Crystal record: SnSiO4 (P63mc)

This crystal was modelled from GeSiO4 (P63mc; itself made from SiO2 by substitution) by replacing Ge by Sn.

Structure relaxed by PBE in the program VASP. Also run on that structure: the hybrid HSE03 (VASP) and SCAN (GPAW). Relaxed separately: the machine-learned potential MACE-MPA-0.

Computing times, on virtual CPUs of a shared server
Method | k-points | One run
PBE (VASP) | 5×5×3 | not given
SCAN (GPAW) | 5×5×3 | 29 min on 4 CPUs
HSE03 (VASP) | 3×3×2 | not given
MACE-MPA-0 | n/a | under 1 s on 1 CPU
One run is the wall time to compute the 12-atom cell from scratch, at fixed geometry with those k-points, plus any analysis of its bands, orbitals and charges, which differs between methods.

A machine-learned potential finds that this structure, once disturbed, distorts and gains at least 71 meV per atom.

data_SnSiO4
_symmetry_space_group_name_H-M 'P63mc'
_symmetry_Int_Tables_number 186
_cell_length_a 5.786
_cell_length_b 5.786
_cell_length_c 9.434
_cell_angle_alpha 90
_cell_angle_beta 90
_cell_angle_gamma 120
loop_
_atom_site_label
_atom_site_fract_x
_atom_site_fract_y
_atom_site_fract_z
O1 0.0284 0.5142 0.495
O2 0.3333 0.6667 0.2656
Si1 0.3333 0.6667 0.4375
Sn1 0.3333 0.6667 0.0621

Si has 4 O at 1.62 Å; Sn has 4 O at 1.92 Å.

At 0 K, local-orbital PBE in the program CP2K finds it unstable, with imaginary vibration at the zone centre (down to 146i cm⁻¹).

Property | Method and value
Band gap (eV) | PBE gives 2.77, HSE03 gives 4.34, SCAN gives 3.47
Formation energy (eV/atom) | PBE gives −1.985, MACE-MPA-0 gives −2.127
Volume per atom (Å³) | PBE gives 22.80, MACE-MPA-0 gives 22.91
Harmonic-mean electron mass (m_e) | PBE gives 0.471, SCAN gives 0.487
Highest TO phonon at Γ (cm⁻¹) | MACE-MPA-0 gives 1084

In PBE the gap is direct; the valence edge is mainly O p; the conduction edge is mainly Sn s and O s.